Relaxed structures: SnZnO2

In SnZnO2, every Zn atom was replaced by Mg or Cd. Each began in the structure of SnZnO2, and the atoms and the lattice relaxed within its symmetry.

SnMgO2 (P21/m), relaxed in PBE+D3(BJ):
{"group": "P2_1/m", "cell": {"a": 4.934, "b": 3.516, "c": 7.436, "beta": 101.93}, "sites": [["Mg", "2e", 0.0556, 0.25, 0.1522], ["O", "2e", 0.2125, 0.75, 0.0891], ["O", "2e", 0.3605, 0.25, 0.3787], ["Sn", "2e", 0.4237, 0.25, 0.6926]]}

SnCdO2 (P21/m), unstable to distortion according to a learned potential, relaxed in PBE+D3(BJ):
{"group": "P2_1/m", "cell": {"a": 5.083, "b": 3.514, "c": 7.791, "beta": 100.18}, "sites": [["Cd", "2e", 0.0533, 0.75, 0.8248], ["O", "2e", 0.1978, 0.75, 0.115], ["O", "2e", 0.3488, 0.25, 0.3974], ["Sn", "2e", 0.4691, 0.25, 0.6897]]}

SnCdO2 (P21/m), held on the lattice of SnZnO2, relaxed in PBE+D3(BJ):
{"group": "P2_1/m", "cell": {"a": 4.809, "b": 3.436, "c": 7.395, "beta": 99.81}, "sites": [["Cd", "2e", 0.0446, 0.75, 0.8163], ["O", "2e", 0.2193, 0.75, 0.1048], ["O", "2e", 0.3513, 0.25, 0.3952], ["Sn", "2e", 0.4436, 0.25, 0.6919]]}
